Cubic Sr4P3 from first principles

Sr4P3 was derived from Sr4Bi3 (I-43d) by replacing Bi by P.

How was it computed?
GPAW relaxed the cell in PBE, with GPAW's PBE PAW data sets, plane waves to 550 eV, Gaussian smearing of 0.1 eV. A copy was also relaxed with the machine-learned potential PET-OMat-S.

Computing times, on virtual CPUs of a shared server
Method | k-points | One run
PBE (GPAW) | 4×4×4 | 2.9 min on 2 CPUs
PET-OMat-S | n/a | under 1 s on 1 CPU
One run is the wall time to compute the 14-atom cell from scratch, at fixed geometry with those k-points, plus any analysis of its bands, orbitals and charges, which differs between methods.

The density of states is a broadened average over interpolated bands, and can be 20% or more from the value at the Fermi level itself. The orbitals' densities at the program's own Fermi level add up to more than the PBE density of states. Two such values in three are over 10% too low, and some by half. The formation energy's elemental references include orthorhombic P.

Where are the atoms?
The crystal is cubic (I-43d). Its primitive cell in extended XYZ format, in Å:
14
Lattice="0 4.6461 -6.5706 0 4.6461 6.5706 6.5706 -4.6461 0" pbc="T T T"
Sr 4.177 2.954 0
Sr 2.393 0.631 -3.285
Sr 3.285 -0.631 2.393
Sr 0 4.015 0.892
Sr 3.285 1.692 5.679
Sr 0 6.339 -2.393
Sr 0.892 0.631 0
Sr 5.679 -1.692 -3.285
P 4.928 1.162 -4.928
P 4.107 0 -0.821
P 5.749 0 4.107
P 0.821 6.969 0.821
P 2.464 2.323 2.464
P 1.643 3.485 -1.643

What does the calculation predict?
Property | Method and value
Formation energy (eV/atom) | PBE gives −1.030, PET-OMat-S gives −1.023
Volume per atom (Å³) | PBE gives 28.66, PET-OMat-S gives 28.66
Bulk modulus (GPa) | PET-OMat-S gives 38
Density of states within 0.4 eV of E_F (states/eV per atom) | PBE gives 0.62
Highest phonon at Γ (cm⁻¹) | PET-OMat-S gives 216

It has no band gap in PBE, and the states at the Fermi level are mainly P p.

What is known of its stability?
At 0 K, local-orbital PBE in the program CP2K finds no imaginary vibration at the zone centre.